Relaxed structures from a DFT study of K on In's site in In2O3 (Ia-3)

They can include metastable forms and reference structures, such as a clean host or a free molecule. Learned potentials proposed many of the starting structures, and made any amorphous part.

A periodic cell (In31KO48, charge +4), relaxed in r2SCAN:
80
Lattice="0 0 -10.1568 0 10.1568 0 10.1568 0 0" pbc="T T T"
In 5.086 10.15 -10.107
O 3.851 1.524 -9.406
O 6.513 3.746 -9.194
O 1.415 6.362 -9.211
O 8.674 8.8 -9.2
O 9.226 1.384 -8.852
O 0.989 3.633 -8.876
O 6.054 6.503 -8.866
O 1.149 9.021 -8.941
O 4.078 8.689 -8.843
O 6.453 0.99 -8.7
O 3.75 4.134 -8.748
O 8.806 6.034 -8.736
In 10.122 7.565 -7.952
In 5.071 2.541 -7.95
K 2.289 0.593 -7.778
In 2.209 5.042 -7.664
In 7.228 5.103 -7.644
In 7.961 10.141 -7.639
In 9.938 2.751 -7.432
In 5.095 7.638 -7.386
O 3.758 6.115 -6.57
O 8.759 4.194 -6.492
O 6.344 9.194 -6.515
O 6.05 3.679 -6.429
O 0.961 6.398 -6.429
O 9.198 8.786 -6.376
O 4.102 1.578 -6.3
O 8.837 1.409 -6.119
O 1.365 3.529 -6.131
O 6.471 6.456 -6.102
O 3.449 8.946 -5.797
O 2.271 9.711 -5.47
In 5.143 0.144 -5.098
In 7.609 2.926 -5.089
In 10.137 5.043 -5.062
In 5.111 5.112 -5.093
In 2.544 7.047 -5.1
In 7.562 7.933 -5.072
In 2.637 2.307 -4.963
In 9.884 0.074 -4.913
O 1.652 8.973 -4.343
O 6.605 1.362 -4.114
O 3.662 3.859 -4.089
O 8.693 6.389 -4.112
O 0.995 1.382 -3.848
O 9.199 3.633 -3.752
O 4.117 6.529 -3.759
O 6.028 8.788 -3.759
O 6.424 4.128 -3.671
O 3.809 1.055 -3.575
O 1.303 6.108 -3.644
O 8.798 9.105 -3.579
In 5.15 2.596 -2.839
In 10.051 7.518 -2.828
In 7.231 -0.001 -2.514
In 2.296 0.089 -2.474
In 7.937 5.044 -2.524
In 2.89 5.135 -2.521
In 0.004 2.539 -2.218
In 5.075 7.644 -2.221
O 1.013 8.739 -1.568
O 8.823 0.964 -1.482
O 1.344 4.113 -1.482
O 6.404 6.066 -1.455
O 4.133 3.724 -1.374
O 3.75 9.18 -1.395
O 6.08 1.423 -1.336
O 9.147 6.465 -1.303
O 1.409 1.35 -0.989
O 8.741 3.715 -0.981
O 3.662 6.441 -0.975
O 6.49 8.817 -0.955
In 2.577 2.928 -0.095
In 10.092 10.088 -0.134
In 7.612 2.196 -0.013
In -0.001 5.059 -0.029
In 5.091 5.081 -0.02
In 7.595 7.262 -0.019
In 2.521 7.936 -0.004

A periodic cell (In31KO48, charge -1, atomic moments summing to 0.9 μB), relaxed in r2SCAN:
80
Lattice="0 0 -10.1568 0 10.1568 0 10.1568 0 0" pbc="T T T"
In 5.061 5.093 -10.153
O 3.821 1.47 -9.38
O 6.504 3.748 -9.198
O 1.414 6.37 -9.204
O 8.668 8.814 -9.195
O 4.231 8.522 -8.975
O 1.206 9.062 -8.87
O 9.179 1.428 -8.821
O 0.961 3.638 -8.824
O 6.056 6.491 -8.801
O 6.432 0.96 -8.735
O 3.727 4.146 -8.738
O 8.803 6.035 -8.745
In 5.061 2.535 -7.988
In 10.13 7.597 -7.969
In 7.955 0.002 -7.621
In 2.185 5.079 -7.622
In 7.269 5.079 -7.619
K 2.874 10.151 -7.617
In 10.128 2.564 -7.274
In 5.065 7.621 -7.241
O 8.809 4.126 -6.499
O 3.727 6.01 -6.503
O 6.434 9.201 -6.507
O 1.201 1.097 -6.377
O 6.062 3.674 -6.441
O 0.962 6.519 -6.418
O 9.181 8.733 -6.422
O 4.228 1.63 -6.264
O 8.67 1.349 -6.046
O 1.416 3.786 -6.037
O 6.507 6.412 -6.042
O 3.827 8.682 -5.855
In 5.073 0.019 -5.076
In 10.122 0.017 -5.06
In 2.518 2.214 -5.068
In 7.595 2.894 -5.077
In 5.061 5.063 -5.089
In 10.151 5.095 -5.077
In 2.553 7.271 -5.063
In 7.601 7.972 -5.086
O 6.506 1.349 -4.097
O 3.636 3.745 -4.097
O 8.716 6.425 -4.114
O 1.403 8.823 -4.127
O 0.95 1.432 -3.697
O 9.178 3.662 -3.738
O 6.409 4.113 -3.657
O 1.335 6.053 -3.65
O 4.122 6.468 -3.722
O 6.067 8.737 -3.723
O 8.804 9.192 -3.655
O 3.724 0.982 -3.626
In 5.065 2.538 -2.878
In 10.144 7.619 -2.904
In 2.185 0.002 -2.543
In 7.265 0.002 -2.542
In 2.881 5.079 -2.542
In 7.947 5.08 -2.542
In 10.143 2.542 -2.184
In 5.064 7.622 -2.208
O 3.72 9.176 -1.452
O 8.805 0.968 -1.429
O 6.066 1.425 -1.361
O 4.12 3.689 -1.362
O 1.334 4.107 -1.434
O 6.41 6.048 -1.426
O 0.948 8.729 -1.391
O 9.179 6.5 -1.348
O 1.404 1.339 -0.961
O 8.717 3.736 -0.972
O 3.638 6.415 -0.987
O 6.502 8.813 -0.988
In 7.599 2.191 0.001
In 2.553 2.887 -0.022
In 10.15 5.064 -0.007
In 7.594 7.269 -0.009
In 2.511 7.939 -0.022
In 5.071 10.146 -0.012
In 10.124 10.144 -0.024

A periodic cell (In31KO48, charge +1, atomic moments summing to 0.9 μB), relaxed in r2SCAN:
80
Lattice="0 0 -10.1568 0 10.1568 0 10.1568 0 0" pbc="T T T"
In 5.106 5.084 -10.149
In 7.615 7.276 -10.14
O 3.839 1.494 -9.414
O 6.497 3.74 -9.193
O 8.806 8.812 -9.159
O 1.381 6.622 -9.111
O 4.18 8.517 -8.996
O 9.115 1.492 -8.902
O 0.973 3.741 -8.862
O 3.721 4.165 -8.751
O 6.089 6.491 -8.794
O 6.418 0.95 -8.723
O 8.809 6.004 -8.74
O 0.781 9.694 -8.121
In 5.054 2.543 -7.968
In 10.017 7.481 -7.822
In 7.927 0 -7.619
In 2.21 5.079 -7.618
In 7.238 5.078 -7.618
K 3.098 10.156 -7.618
In 10.016 2.677 -7.414
In 5.055 7.612 -7.27
O 0.782 0.465 -7.114
O 8.809 4.153 -6.497
O 3.722 5.991 -6.485
O 6.418 9.206 -6.513
O 6.089 3.663 -6.442
O 0.974 6.416 -6.374
O 9.115 8.665 -6.334
O 4.182 1.639 -6.24
O 8.807 1.345 -6.078
O 1.381 3.535 -6.125
O 6.498 6.415 -6.044
O 3.84 8.661 -5.823
In 5.086 0.023 -5.071
In 7.615 2.88 -5.096
In 5.107 5.072 -5.088
In 2.641 2.274 -5.002
In 0.022 5.035 -5.042
In 2.588 7.245 -5.019
In 7.564 7.917 -5.033
In 10.046 10.091 -4.974
O 6.554 1.332 -4.129
O 3.68 3.795 -4.084
O 8.748 6.393 -4.084
O 1.405 8.806 -4.059
O 1.005 1.402 -3.888
O 9.212 3.624 -3.761
O 6.452 4.097 -3.664
O 4.168 6.473 -3.714
O 6.085 8.747 -3.715
O 3.77 1.009 -3.582
O 1.366 6.034 -3.637
O 8.82 9.136 -3.562
In 5.131 2.554 -2.866
In 0.027 7.594 -2.844
In 2.237 0 -2.54
In 7.263 -0.001 -2.54
In 2.937 5.078 -2.54
In 7.967 5.079 -2.54
In 0.026 2.563 -2.236
In 5.131 7.602 -2.212
O 8.821 1.019 -1.519
O 3.769 9.148 -1.498
O 6.087 1.407 -1.365
O 4.166 3.683 -1.366
O 1.366 4.121 -1.442
O 6.453 6.059 -1.416
O 9.213 6.533 -1.319
O 1.005 8.754 -1.191
O 1.405 1.349 -1.02
O 8.749 3.764 -0.996
O 3.681 6.361 -0.996
O 6.554 8.823 -0.95
In 10.046 0.065 -0.105
In 2.587 2.911 -0.06
In 2.641 7.883 -0.078
In 7.565 2.24 -0.047
In 0.022 5.121 -0.038
In 5.086 10.132 -0.008

A periodic cell (In31KO48, charge +3, atomic moments summing to 0.9 μB), relaxed in r2SCAN:
80
Lattice="0 0 -10.1568 0 10.1568 0 10.1568 0 0" pbc="T T T"
In 5.083 0.004 -10.12
O 3.843 1.511 -9.403
O 6.514 3.748 -9.197
O 1.417 6.362 -9.205
O 8.686 8.798 -9.196
O 9.228 1.388 -8.851
O 0.988 3.628 -8.875
O 6.042 6.518 -8.867
O 1.161 9.028 -8.941
O 4.072 8.672 -8.842
O 6.456 0.977 -8.705
O 3.75 4.143 -8.742
O 8.804 6.03 -8.734
In 5.068 2.537 -7.959
In 10.124 7.559 -7.957
K 2.288 0.61 -7.776
In 2.212 5.048 -7.672
In 7.224 5.1 -7.654
In 7.961 10.137 -7.646
In 9.936 2.755 -7.432
In 5.101 7.632 -7.371
O 3.759 6.118 -6.564
O 8.761 4.196 -6.49
O 6.345 9.193 -6.512
O 6.055 3.682 -6.433
O 0.962 6.399 -6.423
O 9.201 8.785 -6.375
O 4.106 1.575 -6.299
O 8.838 1.409 -6.121
O 1.367 3.531 -6.13
O 6.477 6.454 -6.097
O 3.447 8.94 -5.79
O 2.263 9.702 -5.472
In 5.14 0.148 -5.097
In 7.606 2.928 -5.093
In 10.138 5.041 -5.06
In 5.115 5.108 -5.093
In 2.546 7.042 -5.093
In 7.558 7.936 -5.069
In 2.645 2.306 -4.968
In 9.884 0.076 -4.913
O 1.649 8.968 -4.336
O 6.611 1.359 -4.116
O 3.657 3.866 -4.096
O 8.691 6.388 -4.111
O 0.993 1.382 -3.855
O 9.2 3.632 -3.751
O 4.121 6.53 -3.758
O 6.025 8.787 -3.758
O 6.427 4.125 -3.672
O 3.808 1.061 -3.574
O 1.302 6.108 -3.641
O 8.797 9.106 -3.582
In 5.149 2.598 -2.841
In 10.047 7.518 -2.831
In 2.301 0.095 -2.469
In 7.934 5.042 -2.515
In 2.895 5.132 -2.512
In 7.228 10.153 -2.507
In 0.005 2.542 -2.213
In 5.074 7.644 -2.207
O 1.001 8.744 -1.575
O 8.823 0.963 -1.486
O 1.344 4.116 -1.48
O 6.406 6.062 -1.454
O 4.136 3.717 -1.379
O 3.747 9.185 -1.395
O 6.082 1.431 -1.344
O 9.154 6.466 -1.303
O 1.409 1.354 -0.996
O 8.741 3.715 -0.979
O 3.658 6.437 -0.982
O 6.493 8.821 -0.955
In 2.587 2.928 -0.088
In 10.092 10.096 -0.136
In 7.606 2.196 -0.012
In 0.001 5.06 -0.023
In 5.087 5.079 -0.023
In 7.594 7.26 -0.021
In 2.512 7.927 -0.029

A periodic cell (In31KO48, charge +1, atomic moments summing to 0.9 μB), relaxed in r2SCAN:
80
Lattice="0 0 -10.1568 0 10.1568 0 10.1568 0 0" pbc="T T T"
In 7.596 7.251 -10.142
In 2.616 7.903 -10.126
O 3.612 1.305 -9.212
O 6.473 3.73 -9.215
O 1.426 6.37 -9.202
O 0.972 3.611 -8.86
O 8.534 8.675 -8.932
O 3.729 4.091 -8.763
O 8.826 5.964 -8.756
O 6.044 6.459 -8.818
O 4.185 8.721 -8.842
O 6.363 0.965 -8.75
O 8.928 1.606 -8.721
O 1.471 8.89 -8.533
In 5.052 2.54 -7.98
In 10.087 7.554 -7.914
In 7.915 0.033 -7.582
In 2.203 5.043 -7.63
In 7.266 5.042 -7.628
In 2.918 10.112 -7.613
In 10.122 2.561 -7.283
In 5.116 7.599 -7.283
O 1.317 0.947 -6.588
O 4.102 1.408 -6.455
O 8.803 4.113 -6.49
O 3.745 6.03 -6.535
O 6.423 9.185 -6.484
O 6.038 3.634 -6.435
O 0.967 6.462 -6.441
O 9.184 8.723 -6.353
O 1.419 3.715 -6.085
O 6.525 6.407 -6.052
O 3.696 8.793 -6.059
O 8.735 1.33 -6.008
In 2.558 2.194 -5.138
In 7.615 2.883 -5.073
In 0.005 5.073 -5.103
In 5.086 5.073 -5.101
In 2.555 7.263 -5.126
In 7.614 7.953 -5.06
In 0.008 10.151 -5.097
In 5.085 10.152 -5.1
O 1.438 8.815 -4.183
O 6.473 1.353 -4.139
O 3.648 3.739 -4.146
O 8.751 6.433 -4.113
O 0.989 1.425 -3.841
O 9.203 3.688 -3.758
O 4.131 6.511 -3.764
O 3.749 0.962 -3.712
O 6.423 4.116 -3.663
O 1.366 6.031 -3.711
O 6.068 8.737 -3.743
O 8.855 9.201 -3.6
In 5.056 2.547 -2.913
In 0.047 7.582 -2.919
In 7.247 0.033 -2.585
In 2.904 5.104 -2.571
In 7.965 5.102 -2.57
In 2.258 10.119 -2.615
In 0.083 2.595 -2.287
In 5.117 7.603 -2.219
O 8.7 1.259 -1.668
O 1.252 8.529 -1.477
O 5.989 1.425 -1.354
O 4.122 3.684 -1.38
O 1.344 4.18 -1.444
O 6.442 6.053 -1.435
O 3.803 9.179 -1.446
O 1.624 1.463 -1.259
O 9.2 6.537 -1.338
O 8.742 3.772 -0.997
O 3.699 6.414 -0.983
O 6.554 8.839 -0.986
In 7.562 2.237 -0.058
In 2.569 2.89 -0.053
In 0.007 5.072 -0.021
In 5.085 5.07 -0.021
K 10.153 10.139 -0.028
In 5.086 10.153 -0.019

A periodic cell (In63KO96, charge -2), relaxed in r2SCAN:
160
Lattice="-10.1568 -10.1568 0 -10.1568 0 -10.1568 0 -10.1568 -10.1568" pbc="T T T"
K -20.309 -20.309 -20.31
O -11.783 -11.632 -19.112
O -14.292 -13.84 -18.959
O -16.569 -16.205 -18.892
In -13.044 -15.248 -17.769
In -12.37 -10.113 -17.764
In -15.215 -12.688 -17.429
In -10.18 -7.601 -17.425
O -16.569 -14.272 -16.661
O -8.819 -9.166 -16.662
O -16.205 -18.892 -16.569
O -14.272 -16.661 -16.568
O -13.898 -11.113 -16.635
O -11.105 -11.573 -16.5
O -18.891 -16.569 -16.205
O -13.8 -13.89 -16.197
O -11.579 -8.816 -16.121
In -12.687 -17.43 -15.215
In -15.226 -15.227 -15.227
In -17.769 -13.044 -15.248
In -12.683 -12.336 -15.226
In -10.149 -10.15 -15.223
In -7.623 -7.956 -15.241
O -13.84 -18.959 -14.291
O -16.661 -16.569 -14.272
O -11.58 -13.886 -14.258
O -8.717 -11.493 -14.262
O -13.819 -8.81 -14.25
O -11.112 -16.635 -13.898
O -16.197 -13.801 -13.89
O -14.258 -11.579 -13.887
O -9.181 -8.722 -13.887
O -11.127 -6.497 -13.882
O -13.889 -16.197 -13.8
O -18.959 -14.291 -13.84
O -8.81 -14.25 -13.819
O -11.487 -11.117 -13.771
O -6.431 -9.186 -13.816
In -15.248 -17.769 -13.044
In -10.153 -12.689 -13.038
In -17.43 -15.215 -12.687
In -12.335 -15.226 -12.683
In -13.038 -10.153 -12.689
In -7.96 -10.153 -12.696
In -2.888 -10.134 -12.712
In -12.358 -5.072 -12.69
In -10.113 -17.765 -12.37
In -5.072 -12.691 -12.358
In -10.161 -7.617 -12.354
In -15.226 -12.684 -12.336
O -11.632 -19.112 -11.783
O -8.816 -16.122 -11.579
O -13.886 -14.258 -11.58
O -19.112 -11.783 -11.632
O -16.5 -11.106 -11.573
O -6.426 -11.133 -11.592
O -11.497 -9.182 -11.574
O -8.82 -6.052 -11.597
O -11.117 -13.772 -11.487
O -9.182 -11.574 -11.496
O -14.262 -8.717 -11.493
O -4.192 -8.735 -11.498
O -6.063 -6.495 -11.503
O -11.147 -3.652 -11.494
O -11.573 -16.501 -11.105
O -16.635 -13.898 -11.112
O -6.497 -13.883 -11.127
O -13.771 -11.487 -11.117
O -3.652 -11.494 -11.147
O -8.739 -8.817 -11.131
O -11.591 -6.427 -11.133
In -7.6 -17.425 -10.18
In -12.689 -13.038 -10.153
In -7.617 -12.354 -10.161
In -10.157 -10.157 -10.157
In -5.09 -10.164 -10.164
In -12.696 -7.96 -10.153
In -2.549 -7.943 -10.2
In -7.625 -7.275 -10.161
In -10.164 -5.09 -10.164
In -5.078 -5.078 -10.157
In -10.15 -15.223 -10.149
In -17.764 -12.37 -10.113
In -15.223 -10.149 -10.15
In -12.712 -2.887 -10.134
O -8.722 -13.887 -9.18
O -11.574 -11.497 -9.182
O -16.662 -8.819 -9.166
O -6.542 -8.826 -9.197
O -13.817 -6.431 -9.186
O -3.679 -6.415 -9.201
O -8.741 -3.813 -9.208
O -9.166 -16.662 -8.819
O -14.251 -13.819 -8.81
O -16.121 -11.579 -8.816
O -6.051 -11.597 -8.82
O -11.131 -8.74 -8.817
O -9.197 -6.542 -8.827
O -11.493 -14.262 -8.716
O -8.817 -11.131 -8.739
O -13.887 -9.18 -8.722
O -3.814 -9.208 -8.741
O -1.204 -8.529 -8.679
O -6.427 -6.055 -8.734
O -11.498 -4.191 -8.734
O -8.679 -1.203 -8.528
In -10.153 -12.696 -7.96
In -15.241 -7.622 -7.955
In -5.088 -7.63 -7.977
In -10.2 -2.549 -7.943
In -7.956 -15.241 -7.623
In -17.424 -10.18 -7.601
In -12.354 -10.161 -7.617
In -7.275 -10.161 -7.625
In -7.978 -5.088 -7.63
In -2.884 -5.099 -7.626
In -10.161 -7.625 -7.275
In -5.066 -2.545 -7.27
O -13.882 -11.128 -6.497
O -8.826 -9.197 -6.542
O -11.503 -6.063 -6.494
O -1.354 -6.021 -6.472
O -6.424 -4.117 -6.513
O -9.186 -13.817 -6.431
O -11.132 -11.592 -6.426
O -6.055 -8.734 -6.427
O -4.116 -6.513 -6.423
O -9.201 -3.679 -6.415
O -6.494 -11.504 -6.063
O -11.597 -8.82 -6.052
O -8.734 -6.427 -6.055
O -3.652 -3.745 -6.042
O -6.472 -1.355 -6.021
In -12.691 -12.358 -5.072
In -10.164 -10.164 -5.09
In -5.078 -10.157 -5.078
In -7.63 -7.978 -5.088
In -2.545 -7.27 -5.066
In -10.157 -5.079 -5.078
In -5.087 -5.087 -5.087
In 0 -5.078 -5.078
In -7.626 -2.884 -5.099
In -5.078 0 -5.078
O -8.734 -11.498 -4.191
O -6.513 -6.424 -4.116
O -1.422 -3.744 -4.108
O -9.209 -8.741 -3.814
O -11.494 -11.147 -3.652
O -6.415 -9.201 -3.679
O -3.745 -6.042 -3.652
O -6.042 -3.652 -3.745
O -4.108 -1.422 -3.744
In -10.134 -12.712 -2.887
In -5.099 -7.626 -2.884
In -7.943 -10.2 -2.549
In -7.27 -5.066 -2.545
O -6.021 -6.472 -1.354
O -3.744 -4.108 -1.422
O -8.528 -8.679 -1.204
In -5.078 -5.078 0

A periodic cell (In63KO96, atomic moments summing to 1.7 μB), relaxed in r2SCAN:
160
Lattice="-10.1568 -10.1568 0 -10.1568 0 -10.1568 0 -10.1568 -10.1568" pbc="T T T"
K -10.161 -10.161 -20.308
O -11.774 -11.625 -19.103
O -14.287 -13.835 -18.964
O -16.575 -16.21 -18.89
In -13.049 -15.247 -17.768
In -12.391 -10.116 -17.74
In -15.226 -12.695 -17.431
In -10.177 -7.593 -17.415
O -16.573 -14.274 -16.662
O -8.831 -9.177 -16.678
O -16.211 -18.891 -16.574
O -14.274 -16.662 -16.572
O -13.904 -11.117 -16.636
O -11.118 -11.577 -16.51
O -18.89 -16.573 -16.209
O -13.807 -13.889 -16.201
O -11.58 -8.816 -16.144
In -12.694 -17.43 -15.226
In -15.23 -15.23 -15.23
In -17.768 -13.049 -15.247
In -12.696 -12.346 -15.218
In -10.15 -10.151 -15.221
In -7.621 -7.957 -15.242
O -13.837 -18.963 -14.288
O -16.663 -16.572 -14.274
O -11.578 -13.885 -14.259
O -8.721 -11.492 -14.264
O -13.815 -8.809 -14.256
O -11.118 -16.636 -13.906
O -16.202 -13.808 -13.889
O -14.26 -11.578 -13.886
O -9.181 -8.723 -13.897
O -11.126 -6.496 -13.886
O -13.89 -16.201 -13.807
O -18.964 -14.287 -13.836
O -8.81 -14.256 -13.812
O -11.488 -11.117 -13.781
O -6.429 -9.187 -13.818
In -15.248 -17.767 -13.05
In -10.151 -12.69 -13.036
In -17.431 -15.226 -12.693
In -12.346 -15.219 -12.697
In -13.039 -10.151 -12.69
In -7.956 -10.155 -12.697
In -2.897 -10.137 -12.721
In -12.358 -5.071 -12.694
In -10.12 -17.742 -12.392
In -5.072 -12.694 -12.358
In -10.158 -7.616 -12.358
In -15.219 -12.699 -12.347
O -11.625 -19.109 -11.771
O -8.818 -16.147 -11.58
O -13.886 -14.26 -11.578
O -19.103 -11.776 -11.619
O -16.516 -11.122 -11.577
O -6.416 -11.134 -11.59
O -11.498 -9.176 -11.575
O -8.821 -6.049 -11.592
O -11.119 -13.781 -11.488
O -9.178 -11.575 -11.496
O -14.266 -8.721 -11.492
O -4.177 -8.734 -11.497
O -6.058 -6.498 -11.504
O -11.133 -3.634 -11.484
O -11.578 -16.511 -11.118
O -16.636 -13.904 -11.115
O -6.496 -13.887 -11.127
O -13.787 -11.488 -11.118
O -3.636 -11.484 -11.137
O -8.736 -8.816 -11.135
O -11.59 -6.415 -11.134
In -7.594 -17.417 -10.175
In -10.153 -15.22 -10.151
In -12.691 -13.037 -10.151
In -7.615 -12.358 -10.159
In -10.157 -10.156 -10.156
In -5.091 -10.166 -10.163
In -12.699 -7.955 -10.154
In -2.576 -7.918 -10.209
In -7.622 -7.276 -10.162
In -10.162 -5.093 -10.163
In -5.079 -5.078 -10.157
In -17.74 -12.396 -10.103
In -15.222 -10.148 -10.15
In -12.72 -2.895 -10.138
O -8.724 -13.898 -9.18
O -11.578 -11.497 -9.178
O -16.681 -8.831 -9.178
O -6.527 -8.826 -9.195
O -13.819 -6.427 -9.187
O -3.678 -6.41 -9.197
O -8.738 -3.802 -9.194
O -9.181 -16.679 -8.829
O -14.257 -13.815 -8.81
O -16.14 -11.579 -8.816
O -6.048 -11.593 -8.821
O -11.137 -8.737 -8.816
O -9.195 -6.532 -8.825
O -11.492 -14.264 -8.72
O -8.815 -11.136 -8.737
O -13.899 -9.179 -8.723
O -3.797 -9.193 -8.735
O -1.212 -8.538 -8.693
O -6.428 -6.053 -8.735
O -11.496 -4.171 -8.735
O -8.691 -1.208 -8.539
In -10.156 -12.697 -7.955
In -15.244 -7.62 -7.956
In -5.094 -7.615 -7.966
In -10.2 -2.572 -7.919
In -7.957 -15.242 -7.62
In -17.419 -10.177 -7.593
In -12.358 -10.158 -7.616
In -7.275 -10.163 -7.622
In -7.969 -5.094 -7.616
In -2.883 -5.087 -7.62
In -10.163 -7.623 -7.276
In -5.066 -2.546 -7.264
O -13.886 -11.126 -6.496
O -8.825 -9.196 -6.528
O -11.504 -6.058 -6.5
O -1.35 -6.026 -6.478
O -6.425 -4.113 -6.507
O -9.188 -13.818 -6.428
O -11.133 -11.589 -6.416
O -6.053 -8.736 -6.427
O -4.112 -6.505 -6.424
O -9.197 -3.678 -6.408
O -6.498 -11.505 -6.057
O -8.736 -6.429 -6.053
O -11.592 -8.821 -6.048
O -3.651 -3.741 -6.04
O -6.478 -1.351 -6.026
In -12.693 -12.357 -5.072
In -10.165 -10.162 -5.091
In -5.078 -10.157 -5.078
In -7.616 -7.966 -5.094
In -2.546 -7.265 -5.067
In -10.157 -5.078 -5.078
In -5.084 -5.083 -5.084
In 0 -5.078 -5.078
In -7.621 -2.883 -5.087
In -5.079 0 -5.079
O -8.734 -11.498 -4.171
O -6.506 -6.425 -4.112
O -1.423 -3.74 -4.104
O -9.192 -8.736 -3.797
O -6.409 -9.197 -3.677
O -3.741 -6.04 -3.652
O -6.04 -3.652 -3.741
O -4.104 -1.423 -3.741
O -11.483 -11.136 -3.635
In -10.137 -12.721 -2.898
In -5.087 -7.619 -2.882
In -7.92 -10.204 -2.575
In -7.266 -5.068 -2.546
O -3.739 -4.104 -1.423
O -6.027 -6.479 -1.349
O -8.544 -8.695 -1.208
In -5.079 -5.078 0

A periodic cell (In63KO96, charge +2), relaxed in r2SCAN:
160
Lattice="-10.1568 -10.1568 0 -10.1568 0 -10.1568 0 -10.1568 -10.1568" pbc="T T T"
In -15.265 -15.264 -20.297
O -11.861 -11.735 -19.038
O -16.588 -16.23 -18.871
O -14.325 -13.874 -18.934
In -12.361 -10.145 -17.754
In -13.058 -15.266 -17.749
In -10.181 -7.663 -17.487
In -15.226 -12.696 -17.395
O -14.255 -16.658 -16.552
O -16.571 -14.26 -16.632
O -13.901 -11.118 -16.624
O -8.809 -9.178 -16.628
O -16.191 -18.843 -16.544
O -11.09 -11.571 -16.474
O -18.894 -16.59 -16.231
O -13.791 -13.885 -16.181
O -11.569 -8.824 -16.188
In -10.162 -5.136 -15.278
In -12.685 -17.41 -15.192
In -15.215 -15.232 -15.224
In -10.15 -15.216 -15.209
In -17.764 -13.043 -15.2
In -12.683 -12.337 -15.198
In -15.199 -10.138 -15.232
In -10.156 -10.137 -15.182
In -5.097 -10.145 -15.229
In -7.637 -7.945 -15.21
O -13.868 -18.948 -14.309
O -16.655 -16.575 -14.277
O -11.568 -13.871 -14.233
O -8.718 -11.486 -14.23
O -13.779 -8.805 -14.24
O -11.103 -16.617 -13.888
O -16.214 -13.826 -13.877
O -14.257 -11.566 -13.872
O -9.185 -8.715 -13.862
O -11.124 -6.507 -13.889
O -13.888 -16.192 -13.779
O -18.979 -14.317 -13.837
O -8.806 -14.255 -13.789
O -6.437 -9.187 -13.8
O -11.491 -11.109 -13.747
In -15.247 -17.772 -13.042
In -10.146 -12.673 -13.002
In -2.989 -10.118 -12.753
In -17.431 -15.289 -12.721
In -12.328 -15.211 -12.676
In -13.033 -10.142 -12.663
In -7.949 -10.145 -12.66
In -12.363 -5.101 -12.696
In -10.166 -17.728 -12.351
In -15.183 -12.732 -12.384
In -5.076 -12.696 -12.34
In -10.164 -7.615 -12.336
O -11.746 -19.006 -11.916
O -8.806 -16.232 -11.568
O -13.866 -14.256 -11.568
O -16.666 -11.238 -11.569
O -6.406 -11.139 -11.553
O -8.817 -6.026 -11.569
O -11.113 -13.76 -11.453
O -9.166 -11.559 -11.458
O -11.504 -9.166 -11.532
O -14.278 -8.734 -11.475
O -4.212 -8.741 -11.47
O -6.064 -6.531 -11.496
O -11.016 -3.485 -11.453
O -16.589 -14.003 -11.154
O -11.572 -16.481 -11.073
O -6.495 -13.903 -11.114
O -13.865 -11.495 -11.096
O -3.619 -11.487 -11.135
O -8.74 -8.796 -11.101
O -11.585 -6.377 -11.134
In -15.168 -15.308 -10.173
In -2.545 -7.942 -10.204
In -10.138 -5.065 -10.173
In -7.634 -17.462 -10.139
In -10.155 -15.209 -10.121
In -12.694 -13.015 -10.119
In -17.478 -12.562 -10.055
In -7.61 -12.361 -10.128
In -5.086 -10.171 -10.125
In -15.234 -10.138 -10.133
In -10.147 -10.144 -10.118
In -12.686 -7.949 -10.132
In -7.615 -7.273 -10.132
In -12.791 -2.949 -10.108
O -18.648 -10.781 -9.792
O -16.652 -8.823 -9.163
O -6.527 -8.82 -9.151
O -13.817 -6.432 -9.185
O -3.641 -6.431 -9.173
O -8.771 -3.576 -9.165
O -8.72 -13.898 -9.149
O -11.586 -11.469 -9.139
O -9.186 -16.676 -8.822
O -14.294 -13.807 -8.817
O -6.043 -11.588 -8.774
O -11.111 -8.699 -8.779
O -1.085 -8.733 -8.832
O -9.174 -6.445 -8.798
O -11.51 -4.248 -8.769
O -11.497 -14.23 -8.683
O -16.211 -11.559 -8.734
O -8.814 -11.129 -8.698
O -13.89 -9.187 -8.706
O -3.762 -9.18 -8.727
O -6.416 -6.025 -8.732
O -9.055 -0.726 -8.533
In -5.081 -7.618 -7.952
In -10.153 -12.678 -7.917
In -15.218 -7.605 -7.943
In -10.343 -2.641 -7.874
In -7.947 -15.24 -7.598
In -7.282 -10.161 -7.583
In -12.338 -10.127 -7.577
In -7.953 -5.073 -7.592
In -2.881 -5.081 -7.612
In -17.373 -10.083 -7.534
In -10.153 -7.593 -7.243
In -5.052 -2.55 -7.226
O -13.888 -11.116 -6.49
O -1.345 -6.074 -6.522
O -11.49 -6.033 -6.473
O -6.432 -4.088 -6.482
O -9.185 -13.786 -6.373
O -8.822 -9.2 -6.445
O -6.043 -8.732 -6.405
O -4.118 -6.498 -6.412
O -9.194 -3.659 -6.423
O -11.096 -11.562 -6.338
O -6.539 -11.482 -5.978
O -11.575 -8.803 -5.993
O -8.724 -6.408 -6.037
O -3.648 -3.742 -6.037
O -6.504 -1.33 -6.032
In -12.712 -12.344 -5.078
In -7.584 -7.927 -5.094
In -2.535 -7.281 -5.088
In -5.079 -5.075 -5.07
In -10.169 -10.121 -4.995
In -7.619 -2.869 -5.046
O -6.494 -6.406 -4.095
O -1.479 -3.797 -4.143
O -8.727 -11.523 -3.805
O -6.34 -9.15 -3.655
O -9.129 -8.698 -3.724
O -3.733 -6.039 -3.655
O -6.035 -3.649 -3.724
O -4.123 -1.429 -3.749
O -11.486 -11.153 -3.575
In -10.227 -12.828 -3.034
In -5.038 -7.584 -2.866
In -7.829 -10.037 -2.552
In -7.27 -5.082 -2.529
O -3.716 -4.125 -1.41
O -6.057 -6.521 -1.327
O -8.731 -8.878 -1.026
K -0.545 -0.506 -0.583
